Computed properties of PbNb2V2O11 (R-3m)

PbNb2V2O11 was built from PbTa2V2O11 (R-3m) by replacing Ta by Nb.

HSE06: hybrid DFT (VASP), gave the structure
r2SCAN: meta-GGA DFT (VASP), relaxed for itself
DD-RSH-CAM: dielectric-dependent hybrid DFT (VASP), at the HSE06 geometry

Computing times, on virtual CPUs of a shared Intel Xeon server
Method | k-points | One run
HSE06 (VASP) | 2×2×2 | 6.1 min on 8 CPUs
r2SCAN (VASP) | 6×6×6 | 3.7 min on 6 CPUs
DD-RSH-CAM (VASP) | 3×3×3 | 10 min on 16 CPUs
One run is the wall time to compute the 16-atom cell from scratch, at fixed geometry with those k-points, plus any analysis of its bands, orbitals and charges, which differs between methods. One run of DD-RSH-CAM (VASP) leaves out the run for its permittivity. Semilocal runs correct the energies, forces and stresses of HSE06 (VASP) for a coarse k-mesh, and a single run's time leaves them out.

A machine-learned potential finds that this structure, once disturbed, distorts and gains at least 12 meV per atom. Spin-orbit coupling is left out of the properties listed below, though the crystal holds Pb. Optical values are for the mean permittivity over polarisations, from direct transitions, broadened by 0.1 eV or more, and lack excitons, local fields and phonons. They have a k-mesh of their own (8×8×8), which can leave them a few per cent off. For DD-RSH-CAM they come from the transitions of r2SCAN, all moved by the difference between the direct gaps, which can jump by a few tenths of an eV where that gap changes its k-point or its bands. For HSE06 they come from its own bands, often on a coarser mesh. The onset of absorption is not the band gap. In tests on known crystals, it was typically 23% too low in PBEsol and 8% too low in r2SCAN, but 9% too high with the hybrid HSE06. In tests on transparent crystals, the index at 589 nm was typically 11% too high in PBEsol and 6% too high in r2SCAN, and 3 or 4% off with the hybrid HSE06. DD-RSH-CAM is a range-separated dielectric-dependent hybrid on PBE, with full exact exchange at short range and a share 1/ε∞ at long range. Its range is here the published mean, and isn't fitted. By the cell's electronic permittivity in PBEsol, 1/ε∞ is 18.8%. The HSE06 k-mesh is coarse, which can put its gap about 0.1 eV off.

Property | HSE06 | r2SCAN | DD-RSH-CAM
Band gap (eV) | 3.65 | 2.60 | 4.61
Formation energy (eV/atom) | −2.496 | −2.606 | n/a
Volume per atom (Å³) | 15.02 | 15.10 | n/a
Onset of strong absorption (10 per μm), in eV | 4.39 | 3.33 | 5.23
Reflectance at 589 nm (%) | 13.2 | 17.7 | 12.7
Refractive index at 589 nm | 2.14 | 2.45 | 2.11

In HSE06 the gap is nearly direct; the valence edge is mainly O p; the conduction edge is mainly Nb d and V d.

The crystal is trigonal (R-3m). Its primitive cell in POSCAR format:
PbNb2V2O11
1.0
2.7718 4.8009 0
-2.7718 4.8009 0
0 -3.2006 9.0301
O V Nb Pb
11 2 2 1
Direct
0.3345 0.3345 0.0036
0.6655 0.6655 0.9964
0 0 0.5
0.5 0 0.5
0 0.5 0.5
0.2411 0.7578 0.24
0.7589 0.2422 0.76
0.2411 0.2411 0.24
0.7589 0.7589 0.76
0.7578 0.2411 0.24
0.2422 0.7589 0.76
0.3943 0.3943 0.1829
0.6057 0.6057 0.8171
0.1296 0.1296 0.3887
0.8704 0.8704 0.6113
0 0 0